Relaxed structures: Mg4Sb2N

In Mg4Sb2N, a fraction x of the Sb atoms was replaced by As. Every composition used one cell of 14 atoms with 4 of these sites, and the atoms and the lattice relaxed.

Mg8Sb3AsN2 (Amm2), relaxed in PBEsol (VASP):
{"group": "Amm2", "cell": {"a": 6.018, "b": 6.015, "c": 14.392}, "sites": [["As", "2a", 0, 0, 0.3557], ["Mg", "2a", 0, 0, 0.1571], ["Mg", "2a", 0, 0, 0.8511], ["Mg", "2b", 0.5, 0, 0.3498], ["Mg", "2b", 0.5, 0, 0.6463], ["Mg", "8f", 0.246, 0.2476, 0.4972], ["N", "2a", 0, 0, 0.0012], ["N", "2b", 0.5, 0, 0.4983], ["Sb", "2a", 0, 0, 0.6543], ["Sb", "2b", 0.5, 0, 0.1524], ["Sb", "2b", 0.5, 0, 0.8451]]}

Mg4SbAsN (Cmcm), relaxed in PBEsol (VASP):
{"group": "Cmcm", "cell": {"a": 5.962, "b": 14.17, "c": 5.968}, "sites": [["As", "4c", 0, 0.1051, 0.25], ["Mg", "4c", 0, 0.0905, 0.75], ["Mg", "4c", 0, 0.3977, 0.75], ["Mg", "8d", 0.25, 0.25, 0], ["N", "4c", 0, 0.247, 0.75], ["Sb", "4c", 0, 0.4052, 0.25]]}

Mg8SbAs3N2 (Amm2), relaxed in PBEsol (VASP):
{"group": "Amm2", "cell": {"a": 5.912, "b": 5.907, "c": 13.945}, "sites": [["As", "2a", 0, 0, 0.6464], ["As", "2b", 0.5, 0, 0.1477], ["As", "2b", 0.5, 0, 0.8537], ["Mg", "2a", 0, 0, 0.1504], ["Mg", "2a", 0, 0, 0.8413], ["Mg", "2b", 0.5, 0, 0.3422], ["Mg", "2b", 0.5, 0, 0.6607], ["Mg", "8f", 0.254, 0.2478, 0.0028], ["N", "2a", 0, 0, 0.9984], ["N", "2b", 0.5, 0, 0.5013], ["Sb", "2a", 0, 0, 0.3468]]}

Mg4As2N (Fmmm), relaxed in r2SCAN (VASP):
{"group": "Fmmm", "cell": {"a": 5.854, "b": 5.855, "c": 13.68}, "sites": [["As", "8i", 0, 0, 0.3531], ["Mg", "8e", 0.25, 0.25, 0], ["Mg", "8i", 0, 0, 0.1595], ["N", "4a", 0, 0, 0]]}

Mg4As2N (Fmmm), relaxed in PBEsol (VASP):
{"group": "Fmmm", "cell": {"a": 5.853, "b": 5.854, "c": 13.707}, "sites": [["As", "8i", 0, 0, 0.353], ["Mg", "8e", 0.25, 0.25, 0], ["Mg", "8i", 0, 0, 0.1598], ["N", "4a", 0, 0, 0]]}
